Relaxed structures: Pd2Ni6N

The outermost plane of Ni on both faces of a (111) film of Pd2Ni6N was replaced by V, Co or Cu. The film has 18 atoms in its cell. They relaxed, at the in-plane lattice that an earlier step gave it.

A (111) film of Pd2Ni6N, about 8 Å thick (on the ordered crystal's own axes), relaxed in PBEsol:
18
Lattice="5.1687 0 0 -2.5844 4.4762 0 0 0 19.3738" pbc="T T F"
Pd 0 0 6.438
Ni 2.584 0.041 6.558
Ni 1.328 2.217 6.558
Ni 3.841 2.217 6.558
N 0 2.984 7.558
Ni 0 1.448 8.634
Ni -1.331 3.752 8.634
Ni 1.33 3.752 8.634
Pd 2.584 1.492 8.683
Ni 1.254 0.724 10.74
Ni 3.915 0.724 10.74
Pd 0 2.984 10.691
Ni 2.584 3.028 10.74
N 2.584 1.492 11.815
Ni -1.256 2.259 12.816
Ni 1.256 2.259 12.816
Ni 0 4.435 12.816
Pd 0 0 12.935

A (111) film of Pd2Ni6N, about 8 Å thick (on the ordered crystal's own axes), with V for the outermost Ni, relaxed in PBEsol:
18
Lattice="5.1687 0 0 -2.5844 4.4762 0 0 0 19.4974" pbc="T T F"
Pd 0 0 6.42
V 2.584 0.022 6.517
V 1.311 2.227 6.517
V 3.857 2.227 6.517
N 0 2.984 7.712
Ni 0 1.42 8.696
Pd 2.584 1.492 8.691
Ni -1.355 3.766 8.696
Ni 1.355 3.766 8.696
Ni 1.23 0.71 10.802
Ni 3.939 0.71 10.802
Pd 0 2.984 10.806
Ni 2.584 3.056 10.802
N 2.584 1.492 11.785
V -1.273 2.249 12.98
V 1.273 2.249 12.98
V 0 4.454 12.98
Pd 0 0 13.078

A (111) film of Pd2Ni6N, about 8 Å thick (on the ordered crystal's own axes), with Co for the outermost Ni, spin-polarized, relaxed in PBEsol:
18
Lattice="5.1687 0 0 -2.5844 4.4762 0 0 0 19.4974" pbc="T T F"
Pd 0 0 6.399
Co 2.584 0.11 6.655
Co 1.387 2.183 6.655
Co 3.782 2.183 6.655
N 0 2.984 7.612
Ni 0 1.425 8.664
Ni -1.351 3.764 8.664
Ni 1.351 3.764 8.664
Pd 2.584 1.492 8.804
Pd 0 2.984 10.693
Ni 1.234 0.712 10.834
Ni 3.935 0.712 10.834
Ni 2.584 3.052 10.834
N 2.584 1.492 11.885
Co -1.197 2.293 12.843
Co 1.197 2.293 12.843
Co 0 4.367 12.843
Pd 0 0 13.098

A (111) film of Pd2Ni6N, about 8 Å thick (on the ordered crystal's own axes), with Cu for the outermost Ni, spin-polarized, relaxed in PBEsol:
18
Lattice="5.1687 0 0 -2.5844 4.4762 0 0 0 19.4974" pbc="T T F"
Pd 0 0 6.53
Cu 2.584 0.072 6.523
Cu 1.354 2.202 6.523
Cu 3.814 2.202 6.523
N 0 2.984 7.705
Ni 0 1.441 8.692
Pd 2.584 1.492 8.734
Ni -1.336 3.756 8.692
Ni 1.336 3.756 8.692
Ni 1.248 0.721 10.805
Ni 3.921 0.721 10.805
Pd 0 2.984 10.764
Ni 2.584 3.035 10.805
N 2.584 1.492 11.792
Pd 0 0 12.968
Cu -1.23 2.274 12.974
Cu 1.23 2.274 12.974
Cu 0 4.405 12.974
